Relaxed structures: LiTaO2

The Li and Ta atoms of LiTaO2 were arranged in different patterns on the sites that they share. All patterns used one cell of 16 atoms with 8 of these sites, and the atoms and the lattice relaxed.

LiTaO2 (P3m1), P3m1 order with 38% unlike pairs, unstable to distortion according to a learned potential, relaxed in PBEsol (VASP):
{"group": "P3m1", "cell": {"a": 2.88, "c": 22.029}, "sites": [["Li", "1a", 0, 0, 0.0133], ["Li", "1a", 0, 0, 0.2511], ["Li", "1a", 0, 0, 0.5063], ["Li", "1b", "1/3", "2/3", 0.5928], ["O", "1b", "1/3", "2/3", 0.3063], ["O", "1b", "1/3", "2/3", 0.4233], ["O", "1b", "1/3", "2/3", 0.8302], ["O", "1b", "1/3", "2/3", 0.952], ["O", "1c", "2/3", "1/3", 0.0685], ["O", "1c", "2/3", "1/3", 0.1895], ["O", "1c", "2/3", "1/3", 0.5494], ["O", "1c", "2/3", "1/3", 0.6847], ["Ta", "1a", 0, 0, 0.7439], ["Ta", "1b", "1/3", "2/3", 0.1297], ["Ta", "1c", "2/3", "1/3", 0.3672], ["Ta", "1c", "2/3", "1/3", 0.8918]]}

LiTaO2 (P3m1), P3m1 order with 25% unlike pairs, relaxed in r2SCAN (VASP):
{"group": "P3m1", "cell": {"a": 2.916, "c": 20.806}, "sites": [["Li", "1a", 0, 0, 0.0451], ["Li", "1a", 0, 0, 0.2234], ["Li", "1a", 0, 0, 0.4753], ["Li", "1b", "1/3", "2/3", 0.1335], ["O", "1b", "1/3", "2/3", 0.2898], ["O", "1b", "1/3", "2/3", 0.4176], ["O", "1b", "1/3", "2/3", 0.8407], ["O", "1b", "1/3", "2/3", 0.9719], ["O", "1c", "2/3", "1/3", 0.0918], ["O", "1c", "2/3", "1/3", 0.1721], ["O", "1c", "2/3", "1/3", 0.5409], ["O", "1c", "2/3", "1/3", 0.6699], ["Ta", "1a", 0, 0, 0.7613], ["Ta", "1b", "1/3", "2/3", 0.6042], ["Ta", "1c", "2/3", "1/3", 0.3527], ["Ta", "1c", "2/3", "1/3", 0.9098]]}

LiTaO2 (P3m1), P3m1 order with 25% unlike pairs, relaxed in PBEsol (VASP):
{"group": "P3m1", "cell": {"a": 2.914, "c": 20.691}, "sites": [["Li", "1a", 0, 0, 0.0453], ["Li", "1a", 0, 0, 0.2226], ["Li", "1a", 0, 0, 0.4764], ["Li", "1b", "1/3", "2/3", 0.1332], ["O", "1b", "1/3", "2/3", 0.2913], ["O", "1b", "1/3", "2/3", 0.4188], ["O", "1b", "1/3", "2/3", 0.8379], ["O", "1b", "1/3", "2/3", 0.9683], ["O", "1c", "2/3", "1/3", 0.0905], ["O", "1c", "2/3", "1/3", 0.1723], ["O", "1c", "2/3", "1/3", 0.5429], ["O", "1c", "2/3", "1/3", 0.6721], ["Ta", "1a", 0, 0, 0.7618], ["Ta", "1b", "1/3", "2/3", 0.6061], ["Ta", "1c", "2/3", "1/3", 0.3539], ["Ta", "1c", "2/3", "1/3", 0.9066]]}

LiTaO2 (P-6m2), unstable to distortion according to a learned potential, relaxed in PBEsol (VASP):
{"group": "P-6m2", "cell": {"a": 2.854, "c": 22.644}, "sites": [["Li", "1c", "1/3", "2/3", 0], ["Li", "1d", "1/3", "2/3", 0.5], ["Li", "2g", 0, 0, 0.0978], ["O", "2h", "1/3", "2/3", 0.1836], ["O", "2h", "1/3", "2/3", 0.302], ["O", "2i", "2/3", "1/3", 0.0592], ["O", "2i", "2/3", "1/3", 0.4398], ["Ta", "2g", 0, 0, 0.3782], ["Ta", "2i", "2/3", "1/3", 0.2388]]}
